Relaxed structures: HfV2

In HfV2, one Hf atom in 8 was replaced by Mn or Ta. All runs used one cell of 24 atoms, in which the atoms and the lattice relaxed.

HfV2 (Fd-3m), relaxed in r2SCAN (VASP):
{"group": "Fd-3m", "origin": 2, "cell": {"a": 7.292}, "sites": [["Hf", "8a", 0.125, 0.125, 0.125], ["V", "16d", 0, 0, 0.5]]}

Mn substituting for Hf in HfV2 (Fd-3m), 1 in 8, relaxed in r2SCAN (VASP):
{"group": "P-43m", "cell": {"a": 7.223}, "sites": [["Hf", "3d", 0, 0, 0.5], ["Hf", "4e", 0.2529, 0.2529, 0.2529], ["Mn", "1b", 0.5, 0.5, 0.5], ["V", "4e", 0.1268, 0.1268, 0.8732], ["V", "12i", 0.133, 0.3801, 0.6199]]}

Mn substituting for Hf in HfV2 (Fd-3m), 1 in 8, relaxed in PBEsol (VASP):
{"group": "P-43m", "cell": {"a": 7.154}, "sites": [["Hf", "3d", 0, 0, 0.5], ["Hf", "4e", 0.2534, 0.2534, 0.2534], ["Mn", "1b", 0.5, 0.5, 0.5], ["V", "4e", 0.1262, 0.1262, 0.8738], ["V", "12i", 0.1319, 0.3793, 0.6207]]}

Ta substituting for Hf in HfV2 (Fd-3m), 1 in 8, relaxed in r2SCAN (VASP):
{"group": "P-43m", "cell": {"a": 7.271}, "sites": [["Hf", "3d", 0, 0, 0.5], ["Hf", "4e", 0.2506, 0.2506, 0.2506], ["Ta", "1b", 0.5, 0.5, 0.5], ["V", "4e", 0.1262, 0.1262, 0.8738], ["V", "12i", 0.132, 0.3793, 0.6207]]}

Ta substituting for Hf in HfV2 (Fd-3m), 1 in 8, relaxed in PBEsol (VASP):
{"group": "P-43m", "cell": {"a": 7.195}, "sites": [["Hf", "3d", 0, 0, 0.5], ["Hf", "4e", 0.251, 0.251, 0.251], ["Ta", "1b", 0.5, 0.5, 0.5], ["V", "4e", 0.1257, 0.1257, 0.8743], ["V", "12i", 0.1299, 0.3779, 0.6221]]}
